Relaxed structures: Ti3CrN4

In Ti3CrN4, one N atom in 16 (next to 1 Cr and 5 Ti) was replaced by C, P or S. All runs used one cell of 32 atoms, in which the atoms and the lattice relaxed.

Ti3CrN4 (P4/mmm), spin-polarized, relaxed in r2SCAN (VASP):
{"group": "P4/mmm", "cell": {"a": 2.989, "c": 8.423}, "sites": [["Cr", "1d", 0.5, 0.5, 0.5], ["N", "1a", 0, 0, 0], ["N", "1b", 0, 0, 0.5], ["N", "2h", 0.5, 0.5, 0.2535], ["Ti", "1c", 0.5, 0.5, 0], ["Ti", "2g", 0, 0, 0.2525]]}

Ti3CrN4 (P4/mmm), spin-polarized, relaxed in PBEsol (VASP):
{"group": "P4/mmm", "cell": {"a": 2.957, "c": 8.32}, "sites": [["Cr", "1d", 0.5, 0.5, 0.5], ["N", "1a", 0, 0, 0], ["N", "1b", 0, 0, 0.5], ["N", "2h", 0.5, 0.5, 0.2534], ["Ti", "1c", 0.5, 0.5, 0], ["Ti", "2g", 0, 0, 0.2571]]}

C substituting for N (next to 1 Cr and 5 Ti) in Ti3CrN4 (P4/mmm), 1 in 16, spin-polarized, relaxed in r2SCAN (VASP):
{"group": "I4mm", "cell": {"a": 5.987, "c": 16.847}, "sites": [["C", "2a", 0, 0, 0.1237], ["Cr", "2a", 0, 0, 0.0012], ["Cr", "2a", 0, 0, 0.501], ["Cr", "4b", 0, 0.5, 0.4996], ["N", "2a", 0, 0, 0.3769], ["N", "2a", 0, 0, 0.624], ["N", "2a", 0, 0, 0.8763], ["N", "4b", 0, 0.5, 0.1232], ["N", "4b", 0, 0.5, 0.3767], ["N", "8c", 0.2493, 0.2493, 0.4997], ["N", "8c", 0.2494, 0.2494, 0.75], ["Ti", "2a", 0, 0, 0.2487], ["Ti", "2a", 0, 0, 0.7495], ["Ti", "4b", 0, 0.5, 0.2505], ["Ti", "8c", 0.2479, 0.2479, 0.1235], ["Ti", "8c", 0.2495, 0.2495, 0.8765]]}

C substituting for N (next to 1 Cr and 5 Ti) in Ti3CrN4 (P4/mmm), 1 in 16, spin-polarized, relaxed in PBEsol (VASP):
{"group": "I4mm", "cell": {"a": 5.926, "c": 16.641}, "sites": [["C", "2a", 0, 0, 0.1231], ["Cr", "2a", 0, 0, 0.0024], ["Cr", "2a", 0, 0, 0.5013], ["Cr", "4b", 0, 0.5, 0.499], ["N", "2a", 0, 0, 0.377], ["N", "2a", 0, 0, 0.6238], ["N", "2a", 0, 0, 0.8766], ["N", "4b", 0, 0.5, 0.123], ["N", "4b", 0, 0.5, 0.3765], ["N", "8c", 0.2495, 0.2495, 0.7501], ["N", "8c", 0.2495, 0.2495, 0.4998], ["Ti", "2a", 0, 0, 0.248], ["Ti", "2a", 0, 0, 0.7495], ["Ti", "4b", 0, 0.5, 0.2505], ["Ti", "8c", 0.2488, 0.2488, 0.1216], ["Ti", "8c", 0.2495, 0.2495, 0.8786]]}

P substituting for N (next to 1 Cr and 5 Ti) in Ti3CrN4 (P4/mmm), 1 in 16, spin-polarized, relaxed in r2SCAN (VASP):
{"group": "I4mm", "cell": {"a": 6.069, "c": 16.999}, "sites": [["Cr", "2a", 0, 0, 0.4969], ["Cr", "2a", 0, 0, 0.9912], ["Cr", "4b", 0, 0.5, 0.0005], ["N", "2a", 0, 0, 0.3781], ["N", "2a", 0, 0, 0.6224], ["N", "2a", 0, 0, 0.8734], ["N", "4b", 0, 0.5, 0.1238], ["N", "4b", 0, 0.5, 0.3772], ["N", "8c", 0.2477, 0.2477, 0.4988], ["N", "8c", 0.2487, 0.2487, 0.7514], ["P", "2a", 0, 0, 0.1223], ["Ti", "2a", 0, 0, 0.2579], ["Ti", "2a", 0, 0, 0.7519], ["Ti", "4b", 0, 0.5, 0.2504], ["Ti", "8c", 0.2332, 0.2332, 0.6237], ["Ti", "8c", 0.2493, 0.2493, 0.3767]]}

P substituting for N (next to 1 Cr and 5 Ti) in Ti3CrN4 (P4/mmm), 1 in 16, spin-polarized, relaxed in PBEsol (VASP):
{"group": "I4mm", "cell": {"a": 6.006, "c": 16.791}, "sites": [["Cr", "2a", 0, 0, 0.4903], ["Cr", "2a", 0, 0, 0.9984], ["Cr", "4b", 0, 0.5, 0], ["N", "2a", 0, 0, 0.1239], ["N", "2a", 0, 0, 0.3732], ["N", "2a", 0, 0, 0.8795], ["N", "4b", 0, 0.5, 0.1233], ["N", "4b", 0, 0.5, 0.3772], ["N", "8c", 0.2485, 0.2485, 0.9993], ["N", "8c", 0.2494, 0.2494, 0.2512], ["P", "2a", 0, 0, 0.6223], ["Ti", "2a", 0, 0, 0.2522], ["Ti", "2a", 0, 0, 0.7593], ["Ti", "4b", 0, 0.5, 0.2504], ["Ti", "8c", 0.2327, 0.2327, 0.1204], ["Ti", "8c", 0.2497, 0.2497, 0.3789]]}

S substituting for N (next to 1 Cr and 5 Ti) in Ti3CrN4 (P4/mmm), 1 in 16, spin-polarized, relaxed in r2SCAN (VASP):
{"group": "I4mm", "cell": {"a": 6.066, "c": 17.005}, "sites": [["Cr", "2a", 0, 0, 0.49], ["Cr", "2a", 0, 0, 0.9954], ["Cr", "4b", 0, 0.5, 0.0008], ["N", "2a", 0, 0, 0.1211], ["N", "2a", 0, 0, 0.3734], ["N", "2a", 0, 0, 0.8781], ["N", "4b", 0, 0.5, 0.1236], ["N", "4b", 0, 0.5, 0.3773], ["N", "8c", 0.2489, 0.2489, 0.9992], ["N", "8c", 0.25, 0.25, 0.251], ["S", "2a", 0, 0, 0.6224], ["Ti", "2a", 0, 0, 0.2514], ["Ti", "2a", 0, 0, 0.761], ["Ti", "4b", 0, 0.5, 0.2497], ["Ti", "8c", 0.2288, 0.2288, 0.1243], ["Ti", "8c", 0.2495, 0.2495, 0.8766]]}

S substituting for N (next to 1 Cr and 5 Ti) in Ti3CrN4 (P4/mmm), 1 in 16, spin-polarized, relaxed in PBEsol (VASP):
{"group": "I4mm", "cell": {"a": 6.004, "c": 16.785}, "sites": [["Cr", "2a", 0, 0, 0.4971], ["Cr", "2a", 0, 0, 0.9883], ["Cr", "4b", 0, 0.5, 0.0009], ["N", "2a", 0, 0, 0.3799], ["N", "2a", 0, 0, 0.623], ["N", "2a", 0, 0, 0.873], ["N", "4b", 0, 0.5, 0.1235], ["N", "4b", 0, 0.5, 0.3772], ["N", "8c", 0.2494, 0.2494, 0.2508], ["N", "8c", 0.2499, 0.2499, 0.4997], ["S", "2a", 0, 0, 0.1226], ["Ti", "2a", 0, 0, 0.2621], ["Ti", "2a", 0, 0, 0.7526], ["Ti", "4b", 0, 0.5, 0.2495], ["Ti", "8c", 0.2295, 0.2295, 0.6203], ["Ti", "8c", 0.2495, 0.2495, 0.8791]]}
